Relaxed structures: ZrMoS4

In ZrMoS4, one Zr atom in 4 was replaced by Ti or V. All runs used one cell of 24 atoms, in which the atoms and the lattice relaxed.

Ti substituting for Zr in ZrMoS4 (P-6m2), 1 in 4, relaxed in PBE+D3(BJ) (VASP):
{"group": "P-6m2", "cell": {"a": 6.614, "c": 11.99}, "sites": [["Mo", "1d", "1/3", "2/3", 0.5], ["Mo", "3k", 0.3333, 0.1667, 0.5], ["S", "2g", 0, 0, 0.3739], ["S", "2h", "1/3", "2/3", 0.1378], ["S", "6n", 0.3203, 0.1601, 0.1325], ["S", "6n", 0.5001, 0.0002, 0.3738], ["Ti", "1a", 0, 0, 0], ["Zr", "3j", 0.0018, 0.5009, 0]]}

V substituting for Zr in ZrMoS4 (P-6m2), 1 in 4, spin-polarized, relaxed in PBE+D3(BJ) (VASP):
{"group": "P-6m2", "cell": {"a": 6.577, "c": 11.962}, "sites": [["Mo", "1d", "1/3", "2/3", 0.5], ["Mo", "3k", 0.3333, 0.1667, 0.5], ["S", "2g", 0, 0, 0.3732], ["S", "2h", "1/3", "2/3", 0.1401], ["S", "6n", 0.3131, 0.1565, 0.1311], ["S", "6n", 0.5001, 0.0003, 0.3731], ["V", "1a", 0, 0, 0], ["Zr", "3j", 0.0035, 0.5018, 0]]}
